Relaxed structures: WS2

One point defect at a time was put into a sheet of WS2: W-on-S antisite; W vacancy; S-on-W antisite. The perfect cell has 36 atoms. Its lattice was held, and the atoms relaxed.

A sheet of WS2, relaxed in LDA (GPAW):
36
Lattice="9.3666 -5.4078 0 0 10.8156 0 0 0 16.147" pbc="T T F"
S 6.244 -3.605 6.514
S 1.561 -0.901 6.514
S 4.683 -0.901 6.514
S 7.805 -0.901 6.514
S 0 1.803 6.514
S 3.122 1.803 6.514
S 6.244 1.803 6.514
S 1.561 4.506 6.514
S 4.683 4.506 6.514
S 7.805 4.506 6.514
S 0 7.21 6.514
S 3.122 7.21 6.514
W 7.805 -4.506 8.074
W 3.122 -1.803 8.074
W 6.244 -1.803 8.074
W 1.561 0.901 8.074
W 4.683 0.901 8.074
W 7.805 0.901 8.074
W 0 3.605 8.074
W 3.122 3.605 8.074
W 6.244 3.605 8.074
W 1.561 6.309 8.074
W 4.683 6.309 8.074
W 0 9.013 8.074
S 6.244 -3.605 9.633
S 1.561 -0.901 9.633
S 4.683 -0.901 9.633
S 7.805 -0.901 9.633
S 0 1.803 9.633
S 3.122 1.803 9.633
S 6.244 1.803 9.633
S 1.561 4.506 9.633
S 4.683 4.506 9.633
S 7.805 4.506 9.633
S 0 7.21 9.633
S 3.122 7.21 9.633

A neutral W-on-S antisite in a sheet of WS2, 36-atom cell, spin-polarized, relaxed in LDA (GPAW):
36
Lattice="9.3666 -5.4078 0 0 10.8156 0 0 0 16.147" pbc="T T F"
W 0 1.803 6.284
S 6.335 -3.582 6.525
S 7.831 -0.991 6.525
S 4.672 -0.895 6.5
S 1.496 -0.834 6.525
S 3.032 1.826 6.525
S 6.244 1.803 6.489
S 1.536 4.416 6.525
S 4.695 4.513 6.5
S 7.871 4.573 6.525
S 0 7.197 6.5
S 3.122 7.21 6.489
W 6.225 -1.792 8.081
W 4.667 0.912 8.05
W 7.804 0.882 8.05
W 3.141 3.616 8.081
W 6.262 3.614 8.05
W 1.562 6.29 8.05
W 4.7 6.32 8.05
W 0 8.991 8.081
W 3.105 9.022 8.05
W 7.837 -4.488 8.157
W 1.529 0.92 8.157
W 0 3.568 8.157
S 4.649 -0.881 9.617
S 6.244 1.803 9.595
S 4.718 4.526 9.617
S 0 7.17 9.617
S 3.122 7.21 9.595
S 6.21 -3.58 9.655
S 7.767 -0.885 9.655
S 3.156 1.828 9.655
S 1.6 4.523 9.655
S 7.81 4.465 9.655
S 1.556 9.872 9.655
S 0 1.803 9.755

A neutral W vacancy in a sheet of WS2, 36-atom cell, relaxed in LDA (GPAW):
35
Lattice="9.3666 -5.4078 0 0 10.8156 0 0 0 16.147" pbc="T T F"
S 6.224 -3.588 6.517
S 9.34 -3.59 6.516
S 4.641 -0.877 6.526
S 7.78 -0.893 6.517
S 3.149 1.818 6.516
S 6.264 1.82 6.517
S 1.561 4.458 6.526
S 4.708 4.515 6.517
S 7.848 4.531 6.526
S 0.005 7.184 6.517
S 3.117 7.184 6.517
S 1.561 9.883 6.516
W 7.819 -4.461 8.074
W 6.214 -1.785 8.074
W 9.334 -1.837 8.074
W 4.67 0.947 8.074
W 7.805 0.901 8.074
W 3.155 3.571 8.074
W 6.275 3.623 8.074
W 1.561 6.274 8.074
W 4.683 6.309 8.074
W 0.046 9.002 8.074
W 3.076 9.002 8.074
S 6.224 -3.588 9.63
S 9.34 -3.59 9.632
S 4.641 -0.877 9.621
S 7.78 -0.893 9.63
S 3.149 1.818 9.632
S 6.264 1.82 9.63
S 1.561 4.458 9.621
S 4.708 4.515 9.63
S 7.848 4.531 9.621
S 0.005 7.184 9.63
S 3.117 7.184 9.63
S 1.561 9.883 9.632

A neutral S-on-W antisite in a sheet of WS2, 36-atom cell, relaxed in LDA (GPAW):
36
Lattice="9.3666 -5.4078 0 0 10.8156 0 0 0 16.147" pbc="T T F"
S 9.269 -3.611 6.518
S 4.652 -0.917 6.521
S 7.773 -0.908 6.501
S 3.209 1.797 6.518
S 6.278 1.803 6.505
S 1.556 4.475 6.506
S 4.705 4.5 6.501
S 7.826 4.491 6.521
S 0.001 7.16 6.505
S 3.111 7.16 6.505
S 6.2 7.211 6.505
S 1.556 9.852 6.555
W 6.218 -1.81 8.072
W 9.308 -1.789 8.072
W 4.745 0.886 8.072
W 7.809 0.878 8.072
S 1.556 1.609 8.072
W 3.171 3.619 8.072
W 6.261 3.598 8.072
W 1.556 6.272 8.072
W 4.669 6.285 8.072
W 7.734 6.293 8.072
W 0.023 8.959 8.072
W 3.089 8.959 8.072
S 9.269 -3.611 9.627
S 4.652 -0.917 9.624
S 7.773 -0.908 9.644
S 3.209 1.797 9.627
S 6.278 1.803 9.64
S 1.556 4.475 9.639
S 4.705 4.5 9.644
S 7.826 4.491 9.624
S 0.001 7.16 9.64
S 3.111 7.16 9.64
S 6.2 7.211 9.64
S 1.556 9.852 9.59
